Relaxed structures: Ga3PSb2

Hydrostatic pressure was applied to Ga3PSb2. The atoms and the lattice relaxed at each pressure.

Ga3PSb2 (P3m1), at 0.5 GPa, relaxed in r2SCAN (our DFT code):
{"group": "P3m1", "cell": {"a": 4.171, "c": 10.231}, "sites": [["Ga", "1a", 0, 0, 0.0011], ["Ga", "1b", "1/3", "2/3", 0.352], ["Ga", "1c", "2/3", "1/3", 0.6488], ["P", "1b", "1/3", "2/3", 0.5823], ["Sb", "1a", 0, 0, 0.258], ["Sb", "1c", "2/3", "1/3", 0.9078]]}

Ga3PSb2 (P3m1), at 0.5 GPa, relaxed in PBEsol (our DFT code):
{"group": "P3m1", "cell": {"a": 4.156, "c": 10.2}, "sites": [["Ga", "1a", 0, 0, 0.0011], ["Ga", "1b", "1/3", "2/3", 0.3526], ["Ga", "1c", "2/3", "1/3", 0.6481], ["P", "1b", "1/3", "2/3", 0.583], ["Sb", "1a", 0, 0, 0.2579], ["Sb", "1c", "2/3", "1/3", 0.9072]]}

Ga3PSb2 (P3m1), at 1 GPa, relaxed in r2SCAN (our DFT code):
{"group": "P3m1", "cell": {"a": 4.16, "c": 10.206}, "sites": [["Ga", "1a", 0, 0, 0.0011], ["Ga", "1b", "1/3", "2/3", 0.352], ["Ga", "1c", "2/3", "1/3", 0.6488], ["P", "1b", "1/3", "2/3", 0.5824], ["Sb", "1a", 0, 0, 0.258], ["Sb", "1c", "2/3", "1/3", 0.9077]]}

Ga3PSb2 (P3m1), at 1 GPa, relaxed in PBEsol (our DFT code):
{"group": "P3m1", "cell": {"a": 4.144, "c": 10.174}, "sites": [["Ga", "1a", 0, 0, 0.0012], ["Ga", "1b", "1/3", "2/3", 0.3527], ["Ga", "1c", "2/3", "1/3", 0.648], ["P", "1b", "1/3", "2/3", 0.5832], ["Sb", "1a", 0, 0, 0.2579], ["Sb", "1c", "2/3", "1/3", 0.9071]]}

Ga3PSb2 (P3m1), at 2 GPa, relaxed in r2SCAN (our DFT code):
{"group": "P3m1", "cell": {"a": 4.139, "c": 10.159}, "sites": [["Ga", "1a", 0, 0, 0.0011], ["Ga", "1b", "1/3", "2/3", 0.3522], ["Ga", "1c", "2/3", "1/3", 0.6486], ["P", "1b", "1/3", "2/3", 0.5827], ["Sb", "1a", 0, 0, 0.2579], ["Sb", "1c", "2/3", "1/3", 0.9075]]}

Ga3PSb2 (P3m1), at 2 GPa, relaxed in PBEsol (our DFT code):
{"group": "P3m1", "cell": {"a": 4.122, "c": 10.126}, "sites": [["Ga", "1a", 0, 0, 0.0012], ["Ga", "1b", "1/3", "2/3", 0.3528], ["Ga", "1c", "2/3", "1/3", 0.6479], ["P", "1b", "1/3", "2/3", 0.5835], ["Sb", "1a", 0, 0, 0.2577], ["Sb", "1c", "2/3", "1/3", 0.9068]]}

Ga3PSb2 (P3m1), at 2 GPa, relaxed in mBEEF (VASP):
{"group": "P3m1", "cell": {"a": 4.14, "c": 10.147}, "sites": [["Ga", "1a", 0, 0, 0.0003], ["Ga", "1b", "1/3", "2/3", 0.3523], ["Ga", "1c", "2/3", "1/3", 0.6493], ["P", "1b", "1/3", "2/3", 0.5828], ["Sb", "1a", 0, 0, 0.2575], ["Sb", "1c", "2/3", "1/3", 0.9078]]}
